Orthorhombic Be2CrO4 from first principles

The starting structure is that of Cd2SnO4 (Pbam), with Sn replaced by Cr, and Cd replaced by Be.

Method
VASP relaxed the atoms and the lattice in PBE+U, with PBE PAW potentials (Be, O, Cr_pv), a 520 eV cutoff, Gaussian smearing of 0.05 eV, U = 3.7 eV on Cr d and 5×5×2 k-points along the computed cell's own vectors. r2SCAN was run once at that geometry, with no U, from the same starting spins. Its potential for Cr has the 3p shell in the core. The spins are collinear and spin–orbit coupling is left out, so no moment has an orbital part. An atom's moment is the part within a sphere round it, so the atoms' moments needn't add up to the cell's. In a test, such moments on V to Ni lay typically 0.2 to 0.4 μB from measured ordered moments. In a test, a search of spin orders like the one below ended with antiparallel spins for three in four known antiferromagnets, and with parallel ones for seven in eight ferromagnets.

Computing times, on virtual CPUs of a shared Intel Xeon server
Method | k-points | Work | Runs | Total CPU time
PBE+U (VASP) | 5×5×2 | 1 cell of 28 atoms, relaxed | 11 | 2.9 h
r2SCAN (VASP) | 5×5×2 | 1 cell of 28 atoms, fixed geometry | 1 | 57 min
A total includes any relaxation, mostly from another method's geometry, and further runs for band edges, spin states, other properties or references, whose cells and meshes can differ.

The atoms moved far, or the cell changed much in shape, as it relaxed. So its bonds may not be those of the starting structure. The PBE+U formation energy is against the pure elements, each relaxed by the same method but with no U on Cr. It includes the fitted corrections of Wang et al. (2021) that the Materials Project uses: −0.687 eV for each O and −1.999 eV for each Cr. In a test on known compounds, such values lay typically 0.05 eV per atom from measured enthalpies, and over 0.18 in one case of ten. It doesn't show whether the crystal is stable against other compounds.

Results
Property | Method and value
Net spin moment of the 28-atom cell | PBE+U gives 0.00 μB, r2SCAN gives 0.00 μB
Formation energy | PBE+U gives −2.465 eV/atom
Volume | PBE+U gives 9.43 Å³ per atom

In PBE+U the state given has antiparallel spins that cancel, and a gap at the computed k-points. Its spins started with sizes of 4 μB on Cr. The cell was doubled to hold this order. The crystal was first relaxed from a start with parallel spins, and two other patterns of signs were then tried at that geometry. The lower lay 13 meV per atom of Cr below the first state, so it was relaxed in its turn and is the one given. The first had parallel spins, with a net moment of 8.00 μB for this cell. An order that wasn't tried may lie lower. The relaxation kept the symmetry of the atoms and their starting spins. Any distortions of under 0.02 Å were then averaged out.

Structure
The crystal is orthorhombic (Pbam). Its 28-atom cell in fractional coordinates:
a, b, c = 5.347, 5.347, 10.328 Å; α, β, γ = 90°, 90°, 63.45°
Be 0.27 0.77 0.367
Be 0.73 0.23 0.633
Be 0.48 0.98 0.867
Be 0.52 0.02 0.133
Be 0.77 0.27 0.367
Be 0.23 0.73 0.633
Be 0.98 0.48 0.867
Be 0.02 0.52 0.133
O 0.1504 0.1504 0.8674
O 0.3496 0.3496 0.1326
O 0.4004 0.4004 0.6326
O 0.0996 0.0996 0.3674
O 0.3945 0.8945 0.5885
O 0.6055 0.1055 0.4115
O 0.3555 0.8555 0.0885
O 0.6445 0.1445 0.9115
O 0.6504 0.6504 0.8674
O 0.8496 0.8496 0.1326
O 0.9004 0.9004 0.6326
O 0.5996 0.5996 0.3674
O 0.8945 0.3945 0.5885
O 0.1055 0.6055 0.4115
O 0.8555 0.3555 0.0885
O 0.1445 0.6445 0.9115
Cr 0 0 0
Cr 0.25 0.25 0.5
Cr 0.5 0.5 0
Cr 0.75 0.75 0.5

Spin moments in μB, in the same order of atoms:
PBE+U: 0.00 0.00 0.00 0.00 0.00 0.00 0.00 0.00 −0.04 0.04 −0.04 −0.04 0.00 0.00 0.00 0.00 0.04 −0.04 0.04 0.04 0.00 0.00 0.00 0.00 2.08 2.08 −2.08 −2.08
r2SCAN: 0.00 0.00 0.00 0.00 0.00 0.00 0.00 0.00 −0.04 0.04 −0.04 −0.04 0.00 0.00 0.00 0.00 0.04 −0.04 0.04 0.04 0.00 0.00 0.00 0.00 2.02 2.02 −2.02 −2.02